Relaxed structures: FePtNi2

A uniaxial stress strained FePtNi2 along [100]. Positive strain is tensile. Indices refer to the conventional cell of the ordered crystal (Pmma). The atoms and the rest of the lattice relaxed, so that the only stress is the imposed one.

FePtNi2 (Pmma), -2.4% uniaxial strain along [100], spin-polarized, relaxed in PBEsol (VASP):
{"group": "Pmma", "cell": {"a": 5.109, "b": 3.592, "c": 5.162}, "sites": [["Fe", "2e", 0.25, 0, 0.2719], ["Ni", "2d", 0, 0.5, 0.5], ["Ni", "2e", 0.25, 0, 0.736], ["Pt", "2b", 0, 0.5, 0]]}

FePtNi2 (Pmma), -1.2% uniaxial strain along [100], spin-polarized, relaxed in PBEsol (VASP):
{"group": "Pmma", "cell": {"a": 5.172, "b": 3.568, "c": 5.16}, "sites": [["Fe", "2e", 0.25, 0, 0.2719], ["Ni", "2d", 0, 0.5, 0.5], ["Ni", "2e", 0.25, 0, 0.7357], ["Pt", "2b", 0, 0.5, 0]]}

FePtNi2 (Pmma), +1.2% uniaxial strain along [100], spin-polarized, relaxed in PBEsol (VASP):
{"group": "Pmma", "cell": {"a": 5.298, "b": 3.519, "c": 5.157}, "sites": [["Fe", "2e", 0.25, 0, 0.2718], ["Ni", "2d", 0, 0.5, 0.5], ["Ni", "2e", 0.25, 0, 0.7349], ["Pt", "2b", 0, 0.5, 0]]}

FePtNi2 (Pmma), +2.4% uniaxial strain along [100], spin-polarized, relaxed in PBEsol (VASP):
{"group": "Pmma", "cell": {"a": 5.361, "b": 3.493, "c": 5.156}, "sites": [["Fe", "2e", 0.25, 0, 0.2718], ["Ni", "2d", 0, 0.5, 0.5], ["Ni", "2e", 0.25, 0, 0.7344], ["Pt", "2b", 0, 0.5, 0]]}

FePtNi2 (Pmma), +2.4% uniaxial strain along [100], other dimensions held, spin-polarized, relaxed in PBEsol (VASP):
{"group": "Pmma", "cell": {"a": 5.361, "b": 3.544, "c": 5.158}, "sites": [["Fe", "2e", 0.25, 0, 0.271], ["Ni", "2d", 0, 0.5, 0.5], ["Ni", "2e", 0.25, 0, 0.7354], ["Pt", "2b", 0, 0.5, 0]]}
